Relaxed structures: Zr3TaS8

Sheets with different numbers of (0001) layers were taken from layered Zr3TaS8, stacked as in the bulk. Each sheet stands free in vacuum, and its atoms and in-plane lattice relaxed.

Zr3TaS8 (R-3m), relaxed in r2SCAN+D3(BJ)-ATM:
{"group": "R-3m", "cell": {"a": 7.188, "c": 17.954}, "sites": [["S", "6c", 0, 0, 0.2509], ["S", "18h", 0.0124, 0.5062, 0.7479], ["Ta", "3a", 0, 0, 0], ["Zr", "9e", 0, 0.5, 0]]}

A sheet of Zr3TaS8 (R-3m), 1 layer, relaxed in r2SCAN+D3(BJ):
12
Lattice="7.1874 0 0 -3.5937 6.2245 0 0 0 15.9889" pbc="T T F"
S -0.066 2.113 6.533
S 3.66 2.113 6.533
S -1.797 5.111 6.533
S 1.797 5.187 6.508
Zr 0 0 7.994
Zr 3.594 0 7.994
Ta -1.797 3.112 7.994
Zr 1.797 3.112 7.994
S 1.797 1.037 9.481
S 5.391 1.114 9.456
S -0.066 4.112 9.456
S 3.66 4.112 9.456

A sheet of Zr3TaS8 (R-3m), 1 layer, relaxed in rVV10:
12
Lattice="7.2495 0 0 -3.6248 6.2783 0 0 0 15.9889" pbc="T T F"
S -0.063 2.129 6.515
S 3.687 2.129 6.515
S -1.812 5.16 6.515
S 1.812 5.232 6.493
Zr 0 0 7.994
Zr 3.625 0 7.994
Ta -1.812 3.139 7.994
Zr 1.812 3.139 7.994
S 1.812 1.046 9.496
S 5.437 1.119 9.474
S -0.063 4.149 9.474
S 3.687 4.149 9.474

A sheet of Zr3TaS8 (R-3m), 1 layer, relaxed in r2SCAN+D3(BJ)-ATM:
12
Lattice="7.1895 0 0 -3.5947 6.2263 0 0 0 15.9889" pbc="T T F"
S -0.066 2.113 6.534
S 3.661 2.113 6.534
S -1.797 5.112 6.534
S 1.797 5.189 6.509
Zr 0 0 7.994
Zr 3.595 0 7.994
Ta -1.797 3.113 7.994
Zr 1.797 3.113 7.994
S 1.797 1.038 9.48
S 5.392 1.114 9.455
S -0.066 4.113 9.455
S 3.661 4.113 9.455

A sheet of Zr3TaS8 (R-3m), 2 layers, relaxed in r2SCAN+D3(BJ):
24
Lattice="7.1836 0 0 -3.5918 6.2212 0 0 0 21.9358" pbc="T T F"
S -0.068 2.113 6.527
S 3.659 2.113 6.527
S -1.796 5.106 6.527
S 1.796 5.184 6.5
Zr 0 0 7.987
Zr 3.592 0 7.987
Ta -1.796 3.111 7.997
Zr 1.796 3.11 7.987
S 5.388 1.112 9.449
S -0.065 4.11 9.449
S 3.657 4.11 9.449
S 1.796 1.037 9.466
S 0.065 0.038 12.487
S 3.527 0.038 12.487
S 1.796 3.035 12.487
S -1.796 3.111 12.469
Ta 1.796 1.037 13.939
Zr 5.388 1.037 13.949
Zr 0 4.147 13.949
Zr 3.592 4.147 13.949
S 0.068 2.035 15.409
S 3.524 2.035 15.409
S 1.796 5.184 15.436
S -1.796 5.262 15.409

A sheet of Zr3TaS8 (R-3m), 2 layers, relaxed in rVV10:
24
Lattice="7.2505 0 0 -3.6253 6.2791 0 0 0 21.9358" pbc="T T F"
S -0.065 2.131 6.505
S 3.69 2.131 6.505
S -1.813 5.157 6.505
S 1.813 5.233 6.481
Zr 0 0 7.982
Zr 3.625 0 7.982
Ta -1.813 3.14 7.995
Zr 1.813 3.139 7.982
S 1.813 1.047 9.478
S 5.438 1.118 9.465
S -0.062 4.15 9.465
S 3.687 4.15 9.465
S 0.062 0.036 12.471
S 3.564 0.036 12.471
S -1.813 3.14 12.458
S 1.813 3.068 12.471
Ta 1.813 1.047 13.941
Zr 5.438 1.047 13.954
Zr 0 4.186 13.954
Zr 3.626 4.186 13.954
S 0.065 2.055 15.431
S 3.56 2.055 15.431
S -1.813 5.308 15.431
S 1.813 5.233 15.455

A sheet of Zr3TaS8 (R-3m), 2 layers, relaxed in r2SCAN+D3(BJ)-ATM:
24
Lattice="7.1889 0 0 -3.5944 6.2258 0 0 0 21.9358" pbc="T T F"
S -0.068 2.114 6.513
S 3.662 2.114 6.513
S -1.797 5.11 6.513
S 1.797 5.188 6.486
Zr 0 0 7.972
Zr 3.594 0 7.972
Ta -1.797 3.113 7.982
Zr 1.797 3.113 7.972
S 5.392 1.113 9.433
S -0.065 4.113 9.433
S 3.66 4.113 9.433
S 1.797 1.038 9.451
S 0.065 0.038 12.503
S 3.529 0.038 12.503
S 1.797 3.037 12.503
S -1.797 3.113 12.485
Ta 1.797 1.038 13.954
Zr 5.392 1.038 13.964
Zr 0 4.15 13.964
Zr 3.595 4.15 13.964
S 0.068 2.036 15.423
S 3.527 2.036 15.423
S 1.797 5.188 15.45
S -1.797 5.266 15.423

A sheet of Zr3TaS8 (R-3m), 3 layers, relaxed in r2SCAN+D3(BJ):
36
Lattice="7.1822 0 0 -3.5911 6.2199 0 0 0 27.8828" pbc="T T F"
S -0.068 2.112 6.542
S 3.659 2.112 6.542
S -1.796 5.105 6.542
S 1.796 5.183 6.515
Zr 0 0 8.002
Zr 3.591 0 8.002
Ta -1.796 3.11 8.012
Zr 1.796 3.11 8.002
S 1.796 1.037 9.481
S 5.387 1.112 9.463
S -0.065 4.109 9.463
S 3.656 4.109 9.463
S 0.067 0.038 12.481
S 3.525 0.038 12.481
S 1.796 3.033 12.481
S -1.796 3.11 12.463
Ta 1.796 1.037 13.941
Zr 5.387 1.037 13.941
Zr 0 4.147 13.941
Zr 3.591 4.147 13.941
S 0.067 2.035 15.401
S 3.525 2.035 15.401
S 1.796 5.183 15.42
S -1.796 5.26 15.401
S 1.796 1.037 18.402
S 5.387 0.961 18.419
S 0.065 4.184 18.419
S 3.526 4.184 18.419
Zr 0 2.073 19.881
Zr 3.591 2.073 19.881
Zr -1.796 5.184 19.881
Ta 1.796 5.183 19.87
S 1.796 3.188 21.341
S 0.068 6.181 21.341
S 3.524 6.181 21.341
S -1.796 3.11 21.368

A sheet of Zr3TaS8 (R-3m), 3 layers, relaxed in rVV10:
36
Lattice="7.2508 0 0 -3.6254 6.2794 0 0 0 27.8828" pbc="T T F"
S -0.065 2.131 6.515
S 3.691 2.131 6.515
S -1.813 5.158 6.515
S 1.813 5.233 6.491
Zr 0.001 0 7.992
Zr 3.625 0 7.992
Ta -1.813 3.14 8.007
Zr 1.813 3.139 7.992
S 1.813 1.047 9.487
S 5.438 1.117 9.474
S -0.061 4.151 9.474
S 3.687 4.151 9.474
S -1.813 3.14 12.446
S 0.064 0.037 12.461
S 3.562 0.037 12.461
S 1.813 3.066 12.461
Ta 1.813 1.047 13.941
Zr 5.438 1.047 13.941
Zr 0 4.186 13.941
Zr 3.625 4.186 13.941
S 0.063 2.056 15.421
S 3.562 2.056 15.421
S 1.813 5.233 15.436
S -1.813 5.306 15.421
S 1.813 1.047 18.396
S 5.438 0.976 18.409
S 0.061 4.222 18.409
S 3.564 4.222 18.409
Zr 0.001 2.093 19.891
Zr 3.625 2.093 19.891
Zr -1.813 5.234 19.891
Ta 1.813 5.233 19.876
S -1.813 3.14 21.392
S 1.813 3.215 21.368
S 0.065 6.242 21.368
S 3.56 6.242 21.368

A sheet of Zr3TaS8 (R-3m), 3 layers, relaxed in r2SCAN+D3(BJ)-ATM:
36
Lattice="7.1886 0 0 -3.5943 6.2255 0 0 0 27.8828" pbc="T T F"
S -0.068 2.114 6.495
S 3.662 2.114 6.495
S -1.797 5.11 6.495
S 1.797 5.188 6.468
Zr 0 0 7.954
Zr 3.594 0 7.954
Ta -1.797 3.113 7.964
Zr 1.797 3.112 7.954
S 1.797 1.038 9.433
S 5.391 1.113 9.415
S -0.066 4.112 9.415
S 3.66 4.112 9.415
S 0.067 0.039 12.482
S 3.527 0.039 12.482
S 1.797 3.035 12.482
S -1.797 3.113 12.462
Ta 1.797 1.038 13.941
Zr 5.391 1.038 13.941
Zr 0 4.15 13.941
Zr 3.594 4.15 13.941
S 0.067 2.037 15.401
S 3.527 2.037 15.401
S 1.797 5.188 15.421
S -1.797 5.265 15.401
S 1.797 1.038 18.45
S 5.391 0.962 18.468
S 0.066 4.188 18.468
S 3.529 4.188 18.468
Zr 0 2.075 19.928
Zr 3.594 2.075 19.928
Zr -1.797 5.188 19.928
Ta 1.797 5.188 19.919
S -1.797 3.113 21.414
S 1.797 3.191 21.388
S 0.068 6.186 21.388
S 3.527 6.186 21.388
